Relaxed structures: In5GaAs2Sb4

In In5GaAs2Sb4, a fraction x of the As atoms was replaced by P. Every composition used one cell of 12 atoms with 2 of these sites, and the atoms and the lattice relaxed.

In5GaAs2Sb4 (Cm), relaxed in N12 (VASP):
{"group": "Cm", "cell": {"a": 19.369, "b": 4.475, "c": 8.95, "beta": 103.3}, "sites": [["As", "2a", 0.2485, 0, 0.8824], ["As", "2a", 0.4198, 0.5, 0.194], ["Ga", "2a", 0.4971, 0.5, 0.0071], ["In", "2a", 0.1678, 0.5, 0.3272], ["In", "2a", 0.1698, 0.5, 0.8424], ["In", "2a", 0.3289, 0, 0.6817], ["In", "2a", 0.3407, 0, 0.1538], ["In", "2a", 0.495, 0.5, 0.4867], ["Sb", "2a", 0.0751, 0.5, 0.0392], ["Sb", "2a", 0.0841, 0.5, 0.5416], ["Sb", "2a", 0.2559, 0, 0.3721], ["Sb", "2a", 0.4174, 0.5, 0.7219]]}

In5GaAsPSb4 (Cm), relaxed in r2SCAN (VASP):
{"group": "Cm", "cell": {"a": 19.349, "b": 4.462, "c": 8.939, "beta": 103.3}, "sites": [["As", "2a", 0.0804, 0, 0.8084], ["Ga", "2a", 0.0023, 0, 0.9944], ["In", "2a", 0.006, 0, 0.5129], ["In", "2a", 0.1608, 0.5, 0.8522], ["In", "2a", 0.1734, 0.5, 0.314], ["In", "2a", 0.3264, 0, 0.1553], ["In", "2a", 0.3325, 0, 0.6725], ["P", "2a", 0.2514, 0.5, 0.117], ["Sb", "2a", 0.084, 0, 0.2774], ["Sb", "2a", 0.2435, 0.5, 0.6278], ["Sb", "2a", 0.4154, 0, 0.4555], ["Sb", "2a", 0.4238, 0, 0.9626]]}

In5GaAsPSb4 (Cm), relaxed in PBEsol (VASP):
{"group": "Cm", "cell": {"a": 19.226, "b": 4.446, "c": 8.901, "beta": 103.33}, "sites": [["As", "2a", 0.0806, 0, 0.8086], ["Ga", "2a", 0.0021, 0, 0.9946], ["In", "2a", 0.0061, 0, 0.5133], ["In", "2a", 0.161, 0.5, 0.8525], ["In", "2a", 0.1734, 0.5, 0.3137], ["In", "2a", 0.3263, 0, 0.1551], ["In", "2a", 0.3324, 0, 0.6722], ["P", "2a", 0.2517, 0.5, 0.1171], ["Sb", "2a", 0.0839, 0, 0.2778], ["Sb", "2a", 0.2433, 0.5, 0.6274], ["Sb", "2a", 0.4154, 0, 0.4553], ["Sb", "2a", 0.4237, 0, 0.9625]]}

In5GaAsPSb4 (Cm), relaxed in N12 (VASP):
{"group": "Cm", "cell": {"a": 19.24, "b": 4.441, "c": 8.897, "beta": 103.32}, "sites": [["As", "2a", 0.0808, 0, 0.8086], ["Ga", "2a", 0.0023, 0, 0.9945], ["In", "2a", 0.006, 0, 0.5133], ["In", "2a", 0.1614, 0.5, 0.8528], ["In", "2a", 0.1734, 0.5, 0.3133], ["In", "2a", 0.3256, 0, 0.155], ["In", "2a", 0.3327, 0, 0.6723], ["P", "2a", 0.2513, 0.5, 0.1172], ["Sb", "2a", 0.0841, 0, 0.2778], ["Sb", "2a", 0.2437, 0.5, 0.6272], ["Sb", "2a", 0.4153, 0, 0.4551], ["Sb", "2a", 0.4235, 0, 0.9628]]}

In5GaP2Sb4 (Cm), relaxed in r2SCAN (VASP):
{"group": "Cm", "cell": {"a": 19.234, "b": 4.437, "c": 8.888, "beta": 103.25}, "sites": [["Ga", "2a", 0.0046, 0, 0.9893], ["In", "2a", 0.0075, 0, 0.5208], ["In", "2a", 0.1573, 0.5, 0.8512], ["In", "2a", 0.1735, 0.5, 0.3134], ["In", "2a", 0.3273, 0, 0.1539], ["In", "2a", 0.3314, 0, 0.673], ["P", "2a", 0.0807, 0, 0.8098], ["P", "2a", 0.2512, 0.5, 0.1145], ["Sb", "2a", 0.0835, 0, 0.2775], ["Sb", "2a", 0.2417, 0.5, 0.6286], ["Sb", "2a", 0.4158, 0, 0.4574], ["Sb", "2a", 0.4254, 0, 0.9606]]}

In5GaP2Sb4 (Cm), relaxed in PBEsol (VASP):
{"group": "Cm", "cell": {"a": 19.108, "b": 4.419, "c": 8.846, "beta": 103.29}, "sites": [["Ga", "2a", 0.0045, 0, 0.9892], ["In", "2a", 0.0077, 0, 0.5213], ["In", "2a", 0.1572, 0.5, 0.8512], ["In", "2a", 0.1736, 0.5, 0.3129], ["In", "2a", 0.3273, 0, 0.1538], ["In", "2a", 0.3313, 0, 0.6731], ["P", "2a", 0.0809, 0, 0.8098], ["P", "2a", 0.2514, 0.5, 0.1142], ["Sb", "2a", 0.0834, 0, 0.2779], ["Sb", "2a", 0.2415, 0.5, 0.6283], ["Sb", "2a", 0.4158, 0, 0.4574], ["Sb", "2a", 0.4255, 0, 0.9608]]}

In5GaP2Sb4 (Cm), relaxed in N12 (VASP):
{"group": "Cm", "cell": {"a": 19.111, "b": 4.409, "c": 8.837, "beta": 103.32}, "sites": [["Ga", "2a", 0.4951, 0.5, 0.0112], ["In", "2a", 0.1685, 0.5, 0.3265], ["In", "2a", 0.1734, 0.5, 0.8464], ["In", "2a", 0.3265, 0, 0.6876], ["In", "2a", 0.3426, 0, 0.1491], ["In", "2a", 0.4924, 0.5, 0.4779], ["P", "2a", 0.2491, 0, 0.886], ["P", "2a", 0.4188, 0.5, 0.1904], ["Sb", "2a", 0.0746, 0.5, 0.0387], ["Sb", "2a", 0.0843, 0.5, 0.5424], ["Sb", "2a", 0.2582, 0, 0.372], ["Sb", "2a", 0.4165, 0.5, 0.7219]]}
